Relaxed structures: NaMo6Se8

One point defect at a time was put into NaMo6Se8: Se vacancy (next to 4 Mo); Mo vacancy. The perfect cell has 30 atoms. Its lattice was held, and the atoms relaxed.

NaMo6Se8 (R-3), relaxed in r2SCAN:
{"group": "R-3", "cell": {"a": 9.709, "c": 11.811}, "sites": [["Mo", "18f", 0.014, 0.8494, 0.4059], ["Na", "3a", 0, 0, 0], ["Se", "6c", 0, 0, 0.2364], ["Se", "18f", 0.0091, 0.6354, 0.251]]}

A neutral Se vacancy (next to 4 Mo) in NaMo6Se8 (R-3), 30-atom cell, relaxed in r2SCAN:
29
Lattice="-4.8544 8.4081 0 -4.8544 -8.4081 0 0 5.6054 7.874" pbc="T T T"
Na -4.901 8.228 0.006
Mo -5.713 -4.057 0.836
Mo -5.55 -1.374 0.84
Mo -3.36 -2.885 0.864
Se -3.023 5.856 0.945
Se -3.597 -5.522 0.971
Se -3.164 -0.291 0.969
Se -4.942 2.83 1.152
Se -4.775 8.529 2.813
Mo -4.147 -4.149 3.024
Se -6.148 -0.072 2.996
Se -1.619 3.124 2.994
Se -6.707 5.343 2.994
Mo -6.37 -2.718 3.078
Mo -4.009 -1.532 3.077
Na -4.477 2.74 3.928
Mo -3.304 8.142 4.734
Mo -5.728 7.144 4.837
Mo -5.606 9.754 4.807
Se -3.038 0.255 4.939
Se -3.564 5.684 4.906
Se -4.78 -2.888 5.081
Se -4.946 2.875 6.714
Se -6.73 -0.117 6.811
Se -1.313 2.724 6.887
Se -6.626 5.975 6.943
Mo -4.224 7.044 7.031
Mo -6.431 8.507 7.023
Mo -4.042 9.641 7.033

A neutral Se vacancy (next to 4 Mo) in NaMo6Se8 (R-3), 30-atom cell, relaxed in PBEsol:
29
Lattice="-4.7371 8.2048 0 -4.7371 -8.2048 0 0 5.4699 7.8068" pbc="T T T"
Mo -5.611 -3.992 0.817
Mo -3.214 -2.859 0.836
Mo -5.396 -1.326 0.831
Se -3.014 -0.296 1.002
Se -8.233 2.75 0.975
Se -2.977 5.729 0.97
Se -4.76 2.736 1.139
Se -4.701 8.305 2.763
Se -1.672 3.033 2.936
Mo -4.058 -4.116 3.021
Se -5.981 -0.031 2.956
Se -6.494 5.152 2.952
Mo -6.252 -2.634 3.079
Mo -3.861 -1.489 3.087
Na -4.672 2.722 3.898
Mo -3.217 8.005 4.694
Mo -5.451 9.58 4.735
Mo -5.609 6.96 4.767
Se -2.998 0.293 4.915
Se -3.463 5.512 4.885
Se -4.661 -2.838 5.055
Se -6.505 -0.215 6.749
Se -4.763 2.767 6.656
Se -1.245 2.709 6.804
Se -6.485 5.809 6.856
Mo -4.085 6.815 6.983
Mo -6.29 8.337 6.99
Mo -3.877 9.436 6.954
Na -0.078 5.5 7.802

A neutral Mo vacancy in NaMo6Se8 (R-3), 30-atom cell, relaxed in r2SCAN:
29
Lattice="-4.8544 8.4081 0 -4.8544 -8.4081 0 0 5.6054 7.874" pbc="T T T"
Na -4.929 8.152 0.019
Mo -5.722 -4.084 0.832
Mo -3.301 -2.903 0.804
Se -3.567 -5.505 0.936
Mo -5.502 -1.441 0.903
Se -3.144 -0.312 0.986
Se -3.002 5.847 0.978
Se -4.888 2.83 1.158
Se -4.833 8.375 2.826
Se -1.663 3.136 2.908
Se -6.1 -0.082 3.039
Se -6.72 5.399 2.97
Mo -4.191 -4.142 3.07
Mo -6.389 -2.704 3.109
Mo -3.909 -1.477 3.157
Na -4.427 2.733 3.948
Mo -5.762 7.134 4.697
Mo -3.338 8.346 4.781
Se -2.928 0.219 4.915
Se -8.237 2.428 4.867
Se -3.605 5.717 4.915
Se -4.884 -2.731 5.096
Se -4.89 2.799 6.719
Se -1.346 2.658 6.879
Se -6.57 5.932 6.894
Se -1.901 8.168 6.921
Mo -4.225 7.082 6.997
Mo -4.004 9.722 7.024
Mo -6.423 8.554 7.064

A neutral Mo vacancy in NaMo6Se8 (R-3), 30-atom cell, relaxed in PBEsol:
29
Lattice="-4.7371 8.2048 0 -4.7371 -8.2048 0 0 5.4699 7.8068" pbc="T T T"
Na -4.764 8.027 0.047
Mo -5.625 -4.015 0.806
Mo -3.152 -2.868 0.755
Mo -5.369 -1.376 0.863
Se -8.223 2.791 0.95
Se -3.007 -0.306 0.974
Se -2.97 5.727 1.01
Se -4.767 2.737 1.155
Se -4.771 8.303 2.847
Se -1.653 3.011 2.883
Se -6.494 5.246 2.909
Se -5.956 -0.042 2.974
Mo -4.068 -4.074 3.058
Mo -6.269 -2.629 3.117
Mo -3.789 -1.431 3.125
Na -4.524 2.726 3.903
Mo -5.642 6.96 4.676
Mo -3.222 8.12 4.722
Se -2.917 0.259 4.879
Se -7.965 2.408 4.855
Se -3.517 5.523 4.894
Se -4.755 -2.679 5.067
Se -4.755 2.72 6.647
Se -1.291 2.622 6.72
Se -6.536 -0.286 6.845
Se -6.44 5.751 6.819
Mo -4.102 6.842 6.976
Mo -6.32 8.353 7.008
Mo -3.861 9.501 6.992
